Relaxed structures: Ag2HgS2

Films of Ag2HgS2 were cut with (010) or (100) faces. Each has the bulk's composition, and bare surfaces. The in-plane lattice was held at the bulk's, and all atoms relaxed.

Ag2HgS2 (P21/c), relaxed in r2SCAN+D3(BJ)-ATM:
{"group": "P2_1/c", "cell": {"a": 4.096, "b": 7.933, "c": 6.63, "beta": 108.77}, "sites": [["Ag", "4e", 0.3813, 0.6497, 0.0938], ["Hg", "2a", 0, 0, 0], ["S", "4e", 0.1941, 0.1273, 0.7328]]}

The (010) surface of Ag2HgS2 (P21/c), 11.8 Å film, relaxed in r2SCAN+D3(BJ)-ATM:
15
Lattice="4.0963 0.0012 0 -1.9529 6.2803 0 0 0 23.227" pbc="T T F"
S 0.542 4.833 6.447
Ag 2.497 3.291 7.046
Hg 3.928 0.158 7.505
S 1.293 1.696 8.625
Ag 0.178 4.194 8.956
Ag 2.726 0.584 10.354
S 2.466 4.831 10.642
Hg 1.072 3.141 11.614
S -0.323 1.451 12.586
Ag -0.583 5.698 12.873
Ag 1.965 2.087 14.271
S 0.851 4.586 14.602
Hg -1.785 6.123 15.722
Ag -0.353 2.99 16.181
S 1.602 1.449 16.78

The (100) surface of Ag2HgS2 (P21/c), 11.6 Å film, relaxed in HSE06:
30
Lattice="6.7784 0 0 0 7.9885 0 0 0 23.7018" pbc="T T F"
S 2.974 5.148 6.961
S 6.364 6.835 6.961
Ag 5.64 1.108 7.566
Ag 2.251 2.886 7.566
Hg 4.981 4.209 7.746
Hg 1.591 7.774 7.746
S 3.365 0.975 8.783
S 6.754 3.019 8.783
Ag 1.684 5.27 9.256
Ag 5.073 6.712 9.256
Ag 6.416 1.154 10.52
Ag 3.027 2.841 10.52
S 4.24 5.085 11.07
S 0.851 6.898 11.07
Hg 2.82 0 11.851
Hg 6.209 3.994 11.851
S 4.79 1.09 12.632
S 1.401 2.904 12.632
Ag 2.614 5.148 13.181
Ag 6.003 6.835 13.181
Ag 0.567 1.276 14.445
Ag 3.957 2.718 14.445
S 5.665 4.969 14.919
S 2.276 7.014 14.919
Hg 4.049 0.215 15.956
Hg 0.66 3.78 15.956
Ag 3.39 5.102 16.136
Ag 0 6.881 16.136
S 6.055 1.154 16.741
S 2.666 2.84 16.741

The (100) surface of Ag2HgS2 (P21/c), 11.6 Å film, relaxed in PBEsol:
30
Lattice="6.4894 0 0 0 7.8557 0 0 0 23.7018" pbc="T T F"
S 2.66 4.997 6.893
S 5.904 6.786 6.893
Ag 5.512 1.207 7.64
Ag 2.267 2.721 7.64
Hg 4.743 4.242 7.739
Hg 1.498 7.542 7.739
S 3.254 0.857 8.87
S 0.009 3.071 8.87
Ag 1.699 5.152 9.32
Ag 4.944 6.631 9.32
Ag 6.048 1.229 10.518
Ag 2.803 2.699 10.518
S 3.948 4.989 10.996
S 0.704 6.795 10.996
Hg 2.7 0 11.851
Hg 5.945 3.928 11.851
S 4.696 1.061 12.706
S 1.452 2.867 12.706
Ag 2.597 5.157 13.183
Ag 5.842 6.626 13.183
Ag 0.456 1.225 14.382
Ag 3.701 2.703 14.382
S 5.391 4.785 14.832
S 2.146 6.999 14.832
Hg 3.902 0.314 15.963
Hg 0.657 3.614 15.963
Ag 3.133 5.135 16.062
Ag 6.377 6.649 16.062
S 5.985 1.069 16.809
S 2.74 2.859 16.809

The (100) surface of Ag2HgS2 (P21/c), 11.6 Å film, relaxed in r2SCAN:
30
Lattice="6.7295 0 0 0 7.9258 0 0 0 23.7018" pbc="T T F"
S 2.898 5.078 6.898
S 6.262 6.811 6.898
Ag 5.671 1.149 7.62
Ag 2.307 2.814 7.62
Hg 4.935 4.209 7.724
Hg 1.57 7.68 7.724
S 3.36 0.9 8.815
S 6.725 3.063 8.815
Ag 1.747 5.233 9.269
Ag 5.111 6.656 9.269
Ag 6.35 1.164 10.5
Ag 2.986 2.799 10.5
S 4.179 5.052 11.052
S 0.814 6.837 11.052
Hg 2.8 0 11.851
Hg 6.165 3.963 11.851
S 4.785 1.089 12.65
S 1.421 2.874 12.65
Ag 2.614 5.126 13.202
Ag 5.979 6.762 13.202
Ag 0.488 1.27 14.433
Ag 3.853 2.693 14.433
S 5.605 4.863 14.887
S 2.24 7.026 14.887
Hg 4.029 0.246 15.978
Hg 0.665 3.717 15.978
Ag 3.293 5.112 16.082
Ag 6.658 6.777 16.082
S 6.067 1.115 16.804
S 2.702 2.848 16.804

The (100) surface of Ag2HgS2 (P21/c), 11.6 Å film, relaxed in r2SCAN+D3(BJ)-ATM:
30
Lattice="6.6369 0 0 0 7.9276 0 0 0 23.7018" pbc="T T F"
S 2.846 5.057 6.885
S 6.164 6.835 6.885
Ag 5.644 1.188 7.617
Ag 2.325 2.775 7.617
Hg 4.895 4.236 7.731
Hg 1.577 7.655 7.731
S 3.348 0.878 8.849
S 0.03 3.086 8.849
Ag 1.749 5.215 9.283
Ag 5.067 6.677 9.283
Ag 6.269 1.184 10.511
Ag 2.95 2.78 10.511
S 4.105 5.057 11.036
S 0.786 6.834 11.036
Hg 2.761 0 11.851
Hg 6.08 3.964 11.851
S 4.736 1.094 12.666
S 1.418 2.87 12.666
Ag 2.572 5.147 13.191
Ag 5.891 6.744 13.191
Ag 0.456 1.251 14.419
Ag 3.774 2.713 14.419
S 5.493 4.842 14.853
S 2.175 7.05 14.853
Hg 3.946 0.273 15.971
Hg 0.627 3.691 15.971
Ag 3.197 5.152 16.085
Ag 6.516 6.739 16.085
S 5.995 1.093 16.817
S 2.677 2.871 16.817
